Relaxed structures: La2O3

In La2O3, every La atom was replaced by Ti or Y. Each began in the structure of La2O3, and the atoms and the lattice relaxed within its symmetry.

Ti2O3 (P-3m1), unstable to distortion according to a learned potential, relaxed in PBEsol (VASP):
{"group": "P-3m1", "cell": {"a": 3.017, "c": 6.913}, "sites": [["O", "1a", 0, 0, 0], ["O", "2d", "1/3", "2/3", 0.6913], ["Ti", "2d", "1/3", "2/3", 0.1821]]}

Ti2O3 (P-3m1), unstable to distortion according to a learned potential, relaxed in PBE (GPAW):
{"group": "P-3m1", "cell": {"a": 3.056, "c": 7.27}, "sites": [["O", "1a", 0, 0, 0], ["O", "2d", "1/3", "2/3", 0.7038], ["Ti", "2d", "1/3", "2/3", 0.1765]]}
